Relaxed structures: Sr2Fe2OS2F2

One point defect at a time was put into Sr2Fe2OS2F2: O vacancy; S vacancy; O interstitial. The perfect cell has 36 atoms. Its lattice was held, and the atoms relaxed.

Sr2Fe2OS2F2 (I4/mmm), spin-polarized, relaxed in PBEsol:
{"group": "I4/mmm", "cell": {"a": 3.916, "c": 17.848}, "sites": [["F", "4d", 0, 0.5, 0.25], ["Fe", "4c", 0, 0.5, 0], ["O", "2a", 0, 0, 0], ["S", "4e", 0, 0, 0.4099], ["Sr", "4e", 0, 0, 0.1686]]}

A neutral O vacancy in Sr2Fe2OS2F2 (I4/mmm), 36-atom cell, spin-polarized, relaxed in PBEsol:
{"group": "C2/m", "cell": {"a": 11.077, "b": 11.077, "c": 9.344, "beta": 107.24}, "sites": [["F", "4h", 0, 0.1276, 0.5], ["F", "4h", 0, 0.3761, 0.5], ["F", "8j", 0.2466, 0.3743, 0.4938], ["Fe", "8j", 0.113, 0.1131, 0.9996], ["Fe", "8j", 0.1271, 0.3727, 0.0006], ["O", "2b", 0, 0.5, 0], ["O", "4e", 0.25, 0.25, 0], ["S", "4i", 0.1983, 0, 0.8198], ["S", "4i", 0.2115, 0.5, 0.8203], ["S", "8j", 0.0451, 0.2434, 0.1798], ["Sr", "4i", 0.082, 0.5, 0.3337], ["Sr", "4i", 0.0881, 0, 0.3468], ["Sr", "8j", 0.1665, 0.2511, 0.666]]}

A neutral S vacancy in Sr2Fe2OS2F2 (I4/mmm), 36-atom cell, spin-polarized, relaxed in PBEsol:
35
Lattice="0 -7.8324 0 7.8324 0 0 -1.9581 -1.9581 8.924" pbc="T T T"
Fe 3.96 -5.871 0.004
Fe 7.787 -5.856 0.015
Fe 5.874 -4.013 0.038
Fe 1.962 -3.872 0.004
Fe 3.82 -1.958 0.038
Fe 1.976 -0.045 0.015
O 7.782 -0.05 0.107
S 5.923 -1.909 1.426
S 2.002 -5.831 1.6
S 5.854 -5.806 1.657
S 2.026 -1.978 1.657
Sr 0.012 -7.82 2.951
Sr 3.916 -7.817 3.057
Sr 0.016 -3.917 3.057
Sr 3.9 -3.932 3.094
F 5.886 -7.83 4.425
F 0.003 -1.946 4.425
F 1.951 -7.835 4.473
F -0.003 -5.881 4.473
F 5.852 -3.919 4.526
F 3.914 -1.98 4.526
F 3.904 -5.863 4.615
F 1.969 -3.929 4.615
Sr 5.909 -1.923 5.918
Sr 1.891 -5.942 5.996
Sr 5.912 -5.924 5.98
Sr 1.908 -1.92 5.98
S 3.974 -7.971 7.319
S -0.055 -7.887 7.311
S -0.139 -3.859 7.319
O 2 -5.832 8.54
O 5.841 -5.771 8.705
O 2.061 -1.991 8.705
Fe 3.948 -9.757 8.916
Fe -1.925 -3.885 8.916

A neutral O interstitial in Sr2Fe2OS2F2 (I4/mmm), 36-atom cell, spin-polarized, relaxed in PBEsol:
37
Lattice="0 -7.8324 0 7.8324 0 0 -1.9581 -1.9581 8.924" pbc="T T T"
O 3.932 -3.974 0.009
O 7.818 -3.975 0.018
Fe 5.877 -3.675 0.062
S 1.958 -5.949 1.57
S 1.959 -1.946 1.603
S 5.874 -1.772 1.618
S 5.869 -6.396 1.676
O 5.875 -4.706 1.712
Sr 0.004 -3.92 3.017
Sr 3.91 -3.92 3.008
Sr 0.054 -7.906 3.123
Sr 3.862 -7.911 3.126
F 0.005 -5.891 4.441
F 3.91 -5.891 4.441
F 5.872 -7.891 4.537
F 1.963 -3.951 4.476
F 5.868 -3.933 4.485
F 0.008 -2.017 4.517
F 3.907 -2.023 4.527
F 1.96 -7.871 4.572
Sr 1.965 -5.879 5.94
Sr 5.868 -5.895 5.905
Sr 1.957 -2.02 5.977
Sr 5.875 -2.006 5.961
S 0 -7.81 7.23
S 3.919 -7.812 7.35
S -0.003 -3.979 7.31
S 3.921 -3.989 7.3
O 1.922 -1.977 8.707
O 5.911 -1.976 8.712
Fe 0 -9.739 8.839
Fe -1.813 -7.87 8.821
Fe 1.815 -7.873 8.827
Fe -0.001 -5.948 8.908
Fe 2.024 -3.938 8.922
Fe 5.812 -3.939 8.92
Fe 3.917 -1.981 8.858
